Relaxed structures: RuO4

Hydrostatic pressure was applied to RuO4. The atoms and the lattice relaxed at each pressure.

RuO4 (C2/c), relaxed in rVV10 (our DFT code):
{"group": "C2/c", "cell": {"a": 9.181, "b": 4.356, "c": 8.33, "beta": 116.6}, "sites": [["O", "8f", 0.1197, 0.0162, 0.4278], ["O", "8f", 0.1204, 0.4698, 0.1914], ["Ru", "4e", 0, 0.2431, 0.25]]}

RuO4 (C2/c), relaxed in r2SCAN+D3(BJ) (our DFT code):
{"group": "C2/c", "cell": {"a": 9.17, "b": 4.329, "c": 8.315, "beta": 116.63}, "sites": [["O", "8f", 0.1178, 0.0193, 0.4256], ["O", "8f", 0.119, 0.4689, 0.1926], ["Ru", "4e", 0, 0.2442, 0.25]]}

RuO4 (C2/c), relaxed in LDA (VASP):
{"group": "C2/c", "cell": {"a": 8.85, "b": 4.185, "c": 7.991, "beta": 116.54}, "sites": [["O", "8f", 0.1222, 0.0129, 0.4321], ["O", "8f", 0.1227, 0.477, 0.1896], ["Ru", "4e", 0, 0.2451, 0.25]]}

RuO4 (C2/c), relaxed in BEEF-vdW (VASP):
{"group": "C2/c", "cell": {"a": 9.691, "b": 4.67, "c": 8.943, "beta": 116.73}, "sites": [["O", "8f", 0.1124, 0.0253, 0.4156], ["O", "8f", 0.1144, 0.4468, 0.1969], ["Ru", "4e", 0, 0.2361, 0.25]]}

RuO4 (C2/c), relaxed in r2SCAN+D3(BJ)-ATM+SOC (our DFT code):
{"group": "C2/c", "cell": {"a": 9.201, "b": 4.348, "c": 8.352, "beta": 116.63}, "sites": [["O", "8f", 0.1173, 0.0203, 0.4249], ["O", "8f", 0.1187, 0.4679, 0.1929], ["Ru", "4e", 0, 0.2442, 0.25]]}

RuO4 (C2/c), at 1.5 GPa, relaxed in HSE06+D3 (VASP):
{"group": "C2/c", "cell": {"a": 9.103, "b": 4.341, "c": 8.329, "beta": 116.73}, "sites": [["O", "8f", 0.1178, 0.0168, 0.4241], ["O", "8f", 0.1189, 0.4615, 0.1934], ["Ru", "4e", 0, 0.2392, 0.25]]}

RuO4 (C2/c), at 1.5 GPa, relaxed in rVV10 (our DFT code):
{"group": "C2/c", "cell": {"a": 8.99, "b": 4.24, "c": 8.142, "beta": 116.69}, "sites": [["O", "8f", 0.1226, 0.0093, 0.4318], ["O", "8f", 0.1227, 0.4751, 0.1899], ["Ru", "4e", 0, 0.2424, 0.25]]}

RuO4 (C2/c), at 1.5 GPa, relaxed in r2SCAN+D3(BJ) (our DFT code):
{"group": "C2/c", "cell": {"a": 8.957, "b": 4.21, "c": 8.11, "beta": 116.69}, "sites": [["O", "8f", 0.1209, 0.0125, 0.4299], ["O", "8f", 0.1215, 0.4746, 0.1909], ["Ru", "4e", 0, 0.2437, 0.25]]}

RuO4 (C2/c), at 1.5 GPa, relaxed in LDA (VASP):
{"group": "C2/c", "cell": {"a": 8.708, "b": 4.097, "c": 7.854, "beta": 116.62}, "sites": [["O", "8f", 0.1244, 0.4811, 0.1883], ["O", "8f", 0.1245, 0.0071, 0.4352], ["Ru", "4e", 0, 0.2443, 0.25]]}

RuO4 (C2/c), at 1.5 GPa, relaxed in BEEF-vdW (VASP):
{"group": "C2/c", "cell": {"a": 9.391, "b": 4.479, "c": 8.62, "beta": 116.9}, "sites": [["O", "8f", 0.1168, 0.0172, 0.4217], ["O", "8f", 0.1174, 0.4564, 0.1944], ["Ru", "4e", 0, 0.2369, 0.25]]}

RuO4 (C2/c), at 1.5 GPa, relaxed in r2SCAN+D3(BJ)-ATM+SOC (our DFT code):
{"group": "C2/c", "cell": {"a": 8.978, "b": 4.223, "c": 8.132, "beta": 116.69}, "sites": [["O", "8f", 0.1206, 0.0131, 0.4294], ["O", "8f", 0.1212, 0.4739, 0.1911], ["Ru", "4e", 0, 0.2436, 0.25]]}

RuO4 (C2/c), at 3 GPa, relaxed in HSE06+D3 (VASP):
{"group": "C2/c", "cell": {"a": 8.924, "b": 4.238, "c": 8.151, "beta": 116.75}, "sites": [["O", "8f", 0.1203, 0.0119, 0.4277], ["O", "8f", 0.121, 0.4671, 0.1919], ["Ru", "4e", 0, 0.2396, 0.25]]}

RuO4 (C2/c), at 3 GPa, relaxed in rVV10 (our DFT code):
{"group": "C2/c", "cell": {"a": 8.868, "b": 4.165, "c": 8.017, "beta": 116.73}, "sites": [["O", "8f", 0.1242, 0.4793, 0.1888], ["O", "8f", 0.1244, 0.0054, 0.4345], ["Ru", "4e", 0, 0.2425, 0.25]]}

RuO4 (C2/c), at 3 GPa, relaxed in LDA (VASP):
{"group": "C2/c", "cell": {"a": 8.608, "b": 4.036, "c": 7.753, "beta": 116.66}, "sites": [["O", "8f", 0.1257, 0.4842, 0.1873], ["O", "8f", 0.1262, 0.0032, 0.4375], ["Ru", "4e", 0, 0.244, 0.25]]}

RuO4 (C2/c), at 3 GPa, relaxed in BEEF-vdW (VASP):
{"group": "C2/c", "cell": {"a": 9.212, "b": 4.362, "c": 8.41, "beta": 116.94}, "sites": [["O", "8f", 0.1193, 0.0129, 0.4258], ["O", "8f", 0.1194, 0.4634, 0.1928], ["Ru", "4e", 0, 0.2383, 0.25]]}

RuO4 (C2/c), at 3 GPa, relaxed in r2SCAN+D3(BJ)-ATM+SOC (our DFT code):
{"group": "C2/c", "cell": {"a": 8.84, "b": 4.144, "c": 7.995, "beta": 116.71}, "sites": [["O", "8f", 0.1227, 0.0088, 0.4323], ["O", "8f", 0.1228, 0.4781, 0.1898], ["Ru", "4e", 0, 0.2436, 0.25]]}

RuO4 (C2/c), at 6 GPa, relaxed in HSE06+D3 (VASP):
{"group": "C2/c", "cell": {"a": 8.707, "b": 4.104, "c": 7.92, "beta": 116.77}, "sites": [["O", "8f", 0.1235, 0.006, 0.4326], ["O", "8f", 0.1236, 0.4757, 0.19], ["Ru", "4e", 0, 0.241, 0.25]]}

RuO4 (C2/c), at 6 GPa, relaxed in rVV10 (our DFT code):
{"group": "C2/c", "cell": {"a": 8.701, "b": 4.063, "c": 7.842, "beta": 116.75}, "sites": [["O", "8f", 0.1262, 0.4857, 0.1873], ["O", "8f", 0.1269, 0.0003, 0.4383], ["Ru", "4e", 0, 0.2432, 0.25]]}

RuO4 (C2/c), at 6 GPa, relaxed in LDA (VASP):
{"group": "C2/c", "cell": {"a": 8.466, "b": 3.948, "c": 7.606, "beta": 116.7}, "sites": [["O", "8f", 0.1275, 0.4897, 0.686], ["O", "8f", 0.1284, 0.0017, 0.4409], ["Ru", "4e", 0, 0.2443, 0.75]]}

RuO4 (C2/c), at 6 GPa, relaxed in BEEF-vdW (VASP):
{"group": "C2/c", "cell": {"a": 8.957, "b": 4.205, "c": 8.124, "beta": 116.85}, "sites": [["O", "8f", 0.1223, 0.4745, 0.1904], ["O", "8f", 0.1226, 0.0077, 0.4314], ["Ru", "4e", 0, 0.2412, 0.25]]}

RuO4 (C2/c), at 6 GPa, relaxed in r2SCAN+D3(BJ)-ATM+SOC (our DFT code):
{"group": "C2/c", "cell": {"a": 8.658, "b": 4.038, "c": 7.809, "beta": 116.72}, "sites": [["O", "8f", 0.1251, 0.4845, 0.1881], ["O", "8f", 0.1254, 0.0032, 0.4364], ["Ru", "4e", 0, 0.244, 0.25]]}

RuO4 (C2/c), at 6 GPa, relaxed in rev-vdW-DF2 (CP2K):
{"group": "C2/c", "cell": {"a": 8.722, "b": 4.065, "c": 7.849, "beta": 116.79}, "sites": [["O", "8f", 0.126, 0.4849, 0.687], ["O", "8f", 0.1274, 0.0005, 0.4385], ["Ru", "4e", 0, 0.2424, 0.75]]}
